Relaxed structures: Sr4SbPBr2

Hydrostatic pressure was applied to Sr4SbPBr2. The atoms and the lattice relaxed at each pressure.

Sr4SbPBr2 (I-4m2), relaxed in r2SCAN (our DFT code):
{"group": "I-4m2", "cell": {"a": 6.382, "c": 13.456}, "sites": [["Br", "2a", 0, 0, 0], ["Br", "2c", 0, 0.5, 0.25], ["P", "2d", 0, 0.5, 0.75], ["Sb", "2b", 0, 0, 0.5], ["Sr", "4e", 0, 0, 0.2594], ["Sr", "4f", 0, 0.5, 0.53]]}

Sr4SbPBr2 (I-4m2), relaxed in r2SCAN+SOC (our DFT code):
{"group": "I-4m2", "cell": {"a": 6.381, "c": 13.456}, "sites": [["Br", "2a", 0, 0, 0], ["Br", "2c", 0, 0.5, 0.25], ["P", "2d", 0, 0.5, 0.75], ["Sb", "2b", 0, 0, 0.5], ["Sr", "4e", 0, 0, 0.2594], ["Sr", "4f", 0, 0.5, 0.53]]}

Sr4SbPBr2 (I-4m2), relaxed in mBEEF (VASP):
{"group": "I-4m2", "cell": {"a": 6.397, "c": 13.757}, "sites": [["Br", "2a", 0, 0, 0], ["Br", "2c", 0, 0.5, 0.25], ["P", "2d", 0, 0.5, 0.75], ["Sb", "2b", 0, 0, 0.5], ["Sr", "4e", 0, 0, 0.2635], ["Sr", "4f", 0, 0.5, 0.5348]]}

Sr4SbPBr2 (I-4m2), at 1 GPa, relaxed in r2SCAN (our DFT code):
{"group": "I-4m2", "cell": {"a": 6.337, "c": 13.192}, "sites": [["Br", "2a", 0, 0, 0], ["Br", "2c", 0, 0.5, 0.25], ["P", "2d", 0, 0.5, 0.75], ["Sb", "2b", 0, 0, 0.5], ["Sr", "4e", 0, 0, 0.257], ["Sr", "4f", 0, 0.5, 0.5268]]}

Sr4SbPBr2 (I-4m2), at 1 GPa, relaxed in PBEsol (our DFT code):
{"group": "I-4m2", "cell": {"a": 6.258, "c": 12.941}, "sites": [["Br", "2a", 0, 0, 0], ["Br", "2c", 0, 0.5, 0.25], ["P", "2d", 0, 0.5, 0.75], ["Sb", "2b", 0, 0, 0.5], ["Sr", "4e", 0, 0, 0.2551], ["Sr", "4f", 0, 0.5, 0.5245]]}

Sr4SbPBr2 (I-4m2), at 1 GPa, relaxed in r2SCAN+SOC (our DFT code):
{"group": "I-4m2", "cell": {"a": 6.336, "c": 13.192}, "sites": [["Br", "2a", 0, 0, 0], ["Br", "2c", 0, 0.5, 0.25], ["P", "2d", 0, 0.5, 0.75], ["Sb", "2b", 0, 0, 0.5], ["Sr", "4e", 0, 0, 0.257], ["Sr", "4f", 0, 0.5, 0.5268]]}

Sr4SbPBr2 (I-4m2), at 1 GPa, relaxed in mBEEF (VASP):
{"group": "I-4m2", "cell": {"a": 6.357, "c": 13.419}, "sites": [["Br", "2a", 0, 0, 0], ["Br", "2c", 0, 0.5, 0.25], ["P", "2d", 0, 0.5, 0.75], ["Sb", "2b", 0, 0, 0.5], ["Sr", "4e", 0, 0, 0.2602], ["Sr", "4f", 0, 0.5, 0.5308]]}

Sr4SbPBr2 (I-4m2), at 1 GPa, relaxed in HSE06 (our DFT code):
{"group": "I-4m2", "cell": {"a": 6.329, "c": 13.278}, "sites": [["Br", "2a", 0, 0, 0], ["Br", "2c", 0, 0.5, 0.25], ["P", "2d", 0, 0.5, 0.75], ["Sb", "2b", 0, 0, 0.5], ["Sr", "4e", 0, 0, 0.2582], ["Sr", "4f", 0, 0.5, 0.5289]]}

Sr4SbPBr2 (I-4m2), at 1 GPa, relaxed in optB88-vdW (CP2K):
{"group": "I-4m2", "cell": {"a": 6.356, "c": 13.131}, "sites": [["Br", "2a", 0, 0, 0], ["Br", "2c", 0, 0.5, 0.25], ["P", "2d", 0, 0.5, 0.75], ["Sb", "2b", 0, 0, 0.5], ["Sr", "4e", 0, 0, 0.2564], ["Sr", "4f", 0, 0.5, 0.5259]]}

Sr4SbPBr2 (I-4m2), at 2 GPa, relaxed in r2SCAN (our DFT code):
{"group": "I-4m2", "cell": {"a": 6.293, "c": 12.996}, "sites": [["Br", "2a", 0, 0, 0], ["Br", "2c", 0, 0.5, 0.25], ["P", "2d", 0, 0.5, 0.75], ["Sb", "2b", 0, 0, 0.5], ["Sr", "4e", 0, 0, 0.2553], ["Sr", "4f", 0, 0.5, 0.5245]]}

Sr4SbPBr2 (I-4m2), at 2 GPa, relaxed in PBEsol (our DFT code):
{"group": "I-4m2", "cell": {"a": 6.214, "c": 12.763}, "sites": [["Br", "2a", 0, 0, 0], ["Br", "2c", 0, 0.5, 0.25], ["P", "2d", 0, 0.5, 0.75], ["Sb", "2b", 0, 0, 0.5], ["Sr", "4e", 0, 0, 0.2537], ["Sr", "4f", 0, 0.5, 0.5223]]}

Sr4SbPBr2 (I-4m2), at 2 GPa, relaxed in r2SCAN+SOC (our DFT code):
{"group": "I-4m2", "cell": {"a": 6.293, "c": 12.995}, "sites": [["Br", "2a", 0, 0, 0], ["Br", "2c", 0, 0.5, 0.25], ["P", "2d", 0, 0.5, 0.75], ["Sb", "2b", 0, 0, 0.5], ["Sr", "4e", 0, 0, 0.2553], ["Sr", "4f", 0, 0.5, 0.5245]]}

Sr4SbPBr2 (I-4m2), at 2 GPa, relaxed in mBEEF (VASP):
{"group": "I-4m2", "cell": {"a": 6.315, "c": 13.181}, "sites": [["Br", "2a", 0, 0, 0], ["Br", "2c", 0, 0.5, 0.25], ["P", "2d", 0, 0.5, 0.75], ["Sb", "2b", 0, 0, 0.5], ["Sr", "4e", 0, 0, 0.258], ["Sr", "4f", 0, 0.5, 0.528]]}

Sr4SbPBr2 (I-4m2), at 2 GPa, relaxed in HSE06 (our DFT code):
{"group": "I-4m2", "cell": {"a": 6.286, "c": 13.054}, "sites": [["Br", "2a", 0, 0, 0], ["Br", "2c", 0, 0.5, 0.25], ["P", "2d", 0, 0.5, 0.75], ["Sb", "2b", 0, 0, 0.5], ["Sr", "4e", 0, 0, 0.2562], ["Sr", "4f", 0, 0.5, 0.5261]]}

Sr4SbPBr2 (I-4m2), at 2 GPa, relaxed in optB88-vdW (CP2K):
{"group": "I-4m2", "cell": {"a": 6.311, "c": 12.96}, "sites": [["Br", "2a", 0, 0, 0], ["Br", "2c", 0, 0.5, 0.25], ["P", "2d", 0, 0.5, 0.75], ["Sb", "2b", 0, 0, 0.5], ["Sr", "4e", 0, 0, 0.255], ["Sr", "4f", 0, 0.5, 0.5239]]}

Sr4SbPBr2 (I-4m2), at 4 GPa, relaxed in r2SCAN (our DFT code):
{"group": "I-4m2", "cell": {"a": 6.215, "c": 12.71}, "sites": [["Br", "2a", 0, 0, 0], ["Br", "2c", 0, 0.5, 0.25], ["P", "2d", 0, 0.5, 0.75], ["Sb", "2b", 0, 0, 0.5], ["Sr", "4e", 0, 0, 0.2531], ["Sr", "4f", 0, 0.5, 0.5211]]}

Sr4SbPBr2 (I-4m2), at 4 GPa, relaxed in PBEsol (our DFT code):
{"group": "I-4m2", "cell": {"a": 6.135, "c": 12.498}, "sites": [["Br", "2a", 0, 0, 0], ["Br", "2c", 0, 0.5, 0.25], ["P", "2d", 0, 0.5, 0.75], ["Sb", "2b", 0, 0, 0.5], ["Sr", "4e", 0, 0, 0.2517], ["Sr", "4f", 0, 0.5, 0.5192]]}

Sr4SbPBr2 (I-4m2), at 4 GPa, relaxed in r2SCAN+SOC (our DFT code):
{"group": "I-4m2", "cell": {"a": 6.214, "c": 12.708}, "sites": [["Br", "2a", 0, 0, 0], ["Br", "2c", 0, 0.5, 0.25], ["P", "2d", 0, 0.5, 0.75], ["Sb", "2b", 0, 0, 0.5], ["Sr", "4e", 0, 0, 0.2531], ["Sr", "4f", 0, 0.5, 0.5211]]}

Sr4SbPBr2 (I-4m2), at 4 GPa, relaxed in mBEEF (VASP):
{"group": "I-4m2", "cell": {"a": 6.238, "c": 12.846}, "sites": [["Br", "2a", 0, 0, 0], ["Br", "2c", 0, 0.5, 0.25], ["P", "2d", 0, 0.5, 0.75], ["Sb", "2b", 0, 0, 0.5], ["Sr", "4e", 0, 0, 0.2552], ["Sr", "4f", 0, 0.5, 0.524]]}

Sr4SbPBr2 (I-4m2), at 4 GPa, relaxed in HSE06 (our DFT code):
{"group": "I-4m2", "cell": {"a": 6.208, "c": 12.737}, "sites": [["Br", "2a", 0, 0, 0], ["Br", "2c", 0, 0.5, 0.25], ["P", "2d", 0, 0.5, 0.75], ["Sb", "2b", 0, 0, 0.5], ["Sr", "4e", 0, 0, 0.2536], ["Sr", "4f", 0, 0.5, 0.5224]]}

Sr4SbPBr2 (I-4m2), at 4 GPa, relaxed in optB88-vdW (CP2K):
{"group": "I-4m2", "cell": {"a": 6.23, "c": 12.7}, "sites": [["Br", "2a", 0, 0, 0], ["Br", "2c", 0, 0.5, 0.25], ["P", "2d", 0, 0.5, 0.75], ["Sb", "2b", 0, 0, 0.5], ["Sr", "4e", 0, 0, 0.2532], ["Sr", "4f", 0, 0.5, 0.521]]}
